Crystal record: AgInSn2 (C2/m)

The starting structure is that of In (I4/mmm), with 1/2 of the In replaced by Sn and 1/4 of the In replaced by Ag in one ordered arrangement.

Method
PBE: plane-wave DFT (VASP), gave the structure
r2SCAN: meta-GGA DFT (VASP), relaxed for itself

Computing times, on virtual CPUs of a shared server
Method | k-points | One run
PBE (VASP) | 12×12×7 | 3 min on 2 CPUs
r2SCAN (VASP) | 12×12×7 | 3.3 min on 12 CPUs
One run is the wall time to compute the 4-atom cell from scratch, at fixed geometry with those k-points, plus any analysis of its bands, orbitals and charges, which differs between methods.

A machine-learned potential finds that this structure, once disturbed, distorts and gains at least 30 meV per atom. The density of states is a broadened average over interpolated bands, and can be 20% or more from the value at the Fermi level itself. The Fermi velocity is from interpolated bands, which at times puts it 10 to 20% too low.

Properties
Formation energy (eV/atom): PBE gives 0.055
Volume per atom (Å³): PBE gives 25.47, r2SCAN gives 24.76
Density of states at E_F (states/eV per atom): PBE gives 0.44, r2SCAN gives 0.41
Mean Fermi velocity (10⁵ m/s): PBE gives 10.4, r2SCAN gives 10.6

It has no band gap in PBE.

Stability
The machine-learned potential PET-OMAD-S relaxes the crystal into a higher symmetry, or very nearly so. In PBE it is unstable against its elements.

Structure
The crystal is monoclinic (C2/m). Its primitive cell in fractional coordinates:
a, b, c = 6.439, 6.439, 5.529 Å; α, β, γ = 114.06°, 114.06°, 29.35°
Ag 0.5 0.5 0
In 0 0 0.5
Sn 0.7768 0.7768 0.7756
Sn 0.2232 0.2232 0.2244